Ni2Pd2In5Bi (P3m1)

This crystal was derived from Ni2Ag2In5Bi (P3m1; itself made from Ni2In3 by substitution) by replacing Ag by Pd.

Structure relaxed by r2SCAN in our DFT code. Also run on that structure: the hybrid HSE12s+SOC (our DFT code). Relaxed separately: the hybrid HSE06 (our DFT code) and the machine-learned potential SevenNet-l3i5.

Computing times, on virtual CPUs of a shared AMD EPYC server
Method | k-points | One run
r2SCAN (our DFT code) | 8×8×3 | 82 s on 1 CPU
r2SCAN (GPAW) | 8×8×3 | not given
r2SCAN+rVV10 (our DFT code) | 8×8×3 | 97 s on 2 CPUs
HSE12s+SOC (our DFT code) | 8×8×3 | 7.6 min on 16 CPUs
HSE06 (our DFT code) | 8×8×3 | 82 s on 8 CPUs
SevenNet-l3i5 | n/a | under 1 s on 1 CPU
PBEsol+DMFT (w2dynamics) | 8×8×4 | not given
One run is the wall time to compute the 10-atom cell from scratch, at fixed geometry with those k-points, plus any analysis of its bands, orbitals and charges, which differs between methods. DMFT's k-points and times are for primitive cells, which can have fewer atoms, and one run covers its bands and all the iterations of its loop.

The properties listed below are for a state with no moment on Ni. HSE06 tends to make a metal's bands too wide and its moments too large, so a GGA is often nearer to measurement. HSE12s+SOC tends to make a metal's bands too wide and its moments too large, so a GGA is often nearer to measurement. HSE12s is a refit of the screened hybrid HSE06, with more exact exchange of half the range. The density of states is a broadened average over interpolated bands, and can be 20% or more from the value at the Fermi level itself.

data_Ni2Pd2In5Bi
_symmetry_space_group_name_H-M 'P3m1'
_symmetry_Int_Tables_number 156
_cell_length_a 4.521
_cell_length_b 4.521
_cell_length_c 11.096
_cell_angle_alpha 90
_cell_angle_beta 90
_cell_angle_gamma 120
loop_
_atom_site_label
_atom_site_fract_x
_atom_site_fract_y
_atom_site_fract_z
Ni1 0 0 0.0754
Ni2 0 0 0.5694
Pd1 0.3333 0.6667 0.4147
Pd2 0.3333 0.6667 0.9328
In1 0.3333 0.6667 0.1734
In2 0 0 0.3174
In3 0.6667 0.3333 0.0171
In4 0 0 0.833
In5 0.6667 0.3333 0.4946
Bi1 0.3333 0.6667 0.6724

At 0 K, SevenNet-l3i5 finds no imaginary vibration in a supercell of 40 atoms.

Property | r2SCAN | HSE06 | HSE12s+SOC | SevenNet-l3i5
Formation energy (eV/atom) | −0.268 | −0.357 | n/a | −0.253
Volume per atom (Å³) | 19.64 | 19.60 | n/a | 20.44
Density of states at E_F (states/eV per atom) | 0.40 | 0.31 | 0.30 | n/a

It has no band gap in r2SCAN. It has none in HSE12s+SOC or HSE06 either. Dynamical mean-field theory (PBEsol+DMFT in w2dynamics; U = 8.5 eV and J = 0.93 eV on Ni d) describes the paramagnet at 600 K. Such results depend on U and J. The paramagnet is a Fermi liquid. It has a mass enhancement of 1.1 and no large unscreened d moment.